Relaxed structures: RbAu3PI

Superlattices of RbAu3PI and RbAu3PBr were built with (0001) interfaces. Each has n planes of I and then n of Br, and n was varied. Indices refer to the conventional cell of the ordered crystal (P3m1). Each stands free: its atoms and lattice relaxed, so the two kinds of layer share one in-plane lattice. The two pure crystals are given unstrained, in the same structure.

Rb2Au6P2IBr (P3m1), 2 + 2 superlattice, relaxed in PBEsol (VASP) (doubtful):
{"group": "P3m1", "cell": {"a": 5.882, "c": 23.704}, "sites": [["Au", "3d", 0.1723, 0.3445, 0.4815], ["Au", "3d", 0.1723, 0.3446, 0.2416], ["Au", "3d", 0.1725, 0.345, 0.0017], ["Au", "3d", 0.1726, 0.3451, 0.7418], ["Br", "1b", "1/3", "2/3", 0.0916], ["Br", "1b", "1/3", "2/3", 0.3311], ["I", "1b", "1/3", "2/3", 0.5778], ["I", "1b", "1/3", "2/3", 0.8385], ["P", "1a", 0, 0, 0.1791], ["P", "1a", 0, 0, 0.4183], ["P", "1a", 0, 0, 0.6788], ["P", "1a", 0, 0, 0.9393], ["Rb", "1c", "2/3", "1/3", 0.135], ["Rb", "1c", "2/3", "1/3", 0.3744], ["Rb", "1c", "2/3", "1/3", 0.6383], ["Rb", "1c", "2/3", "1/3", 0.8983]]}
